Computed properties of Co8Si (I4/mmm)

The starting structure is a calculated one from the Alexandria database (agm005548527).

The geometry is from r2SCAN (500 eV cutoff) under symmetry constraints. Values from PBEsol and the machine-learned potential SevenNet-0 follow a separate relaxation.

Computing times, on virtual CPUs of a shared AMD EPYC server
Method | k-points | One run
r2SCAN | 10×10×10 | 2.4 min on 4 CPUs
PBEsol | 10×10×10 | 92 s on 2 CPUs
r2SCAN+rVV10 | 10×10×10 | 79 s on 2 CPUs
SevenNet-0 | n/a | under 1 s on 1 CPU
PBEsol+DMFT (w2dynamics) | 10×10×10 | not given
One run is the wall time to compute the 9-atom cell from scratch, at fixed geometry with those k-points, plus any analysis of its bands, orbitals and charges, which differs between methods. DMFT's k-points and times are for primitive cells, which can have fewer atoms, and one run covers its bands and all the iterations of its loop.

r2SCAN tends to overstate a metal's moments. Bulk Co8Si was computed with parallel spins. At its relaxed geometry under PBEsol, the lower of two antiparallel starts ends about 55 meV per magnetic atom higher, and no other order was tried. That test may not hold for r2SCAN, which finds much larger moments.

Property | r2SCAN | PBEsol | SevenNet-0
Formation energy (eV/atom) | −0.080 | −0.133 | −0.125
Spin moment per atom (μB) | 1.54 | 1.21 | n/a
Volume per atom (Å³) | 10.86 | 10.35 | 10.84
Bulk modulus (GPa) | n/a | 240 | 211

It has no band gap in r2SCAN, and the states at the Fermi level are mainly Co d. Dynamical mean-field theory (PBEsol+DMFT in w2dynamics; U = 7.3 eV and J = 0.88 eV on Co d) describes the paramagnet at 600 K. Such results depend on U and J. The paramagnet is a Fermi liquid. It has a mass enhancement of 2.1 and no large unscreened d moment.

At 0 K, PBEsol finds no imaginary vibration at the zone centre.

The crystal is tetragonal (I4/mmm). Its primitive cell in JSON:
{"lattice_angstrom": [[-3.7248, 3.7248, 1.7606], [3.7248, -3.7248, 1.7606], [3.7248, 3.7248, -1.7606]], "species": ["Si", "Co", "Co", "Co", "Co", "Co", "Co", "Co", "Co"], "fractional": [[0.0, 0.0, 0.0], [0.3322, 0.3322, 0.6643], [0.6678, 0.6678, 0.3357], [0.3322, 0.6678, 0.0], [0.6678, 0.3322, 0.0], [0.0, 0.3361, 0.3361], [0.0, 0.6639, 0.6639], [0.3361, 0.0, 0.3361], [0.6639, 0.0, 0.6639]]}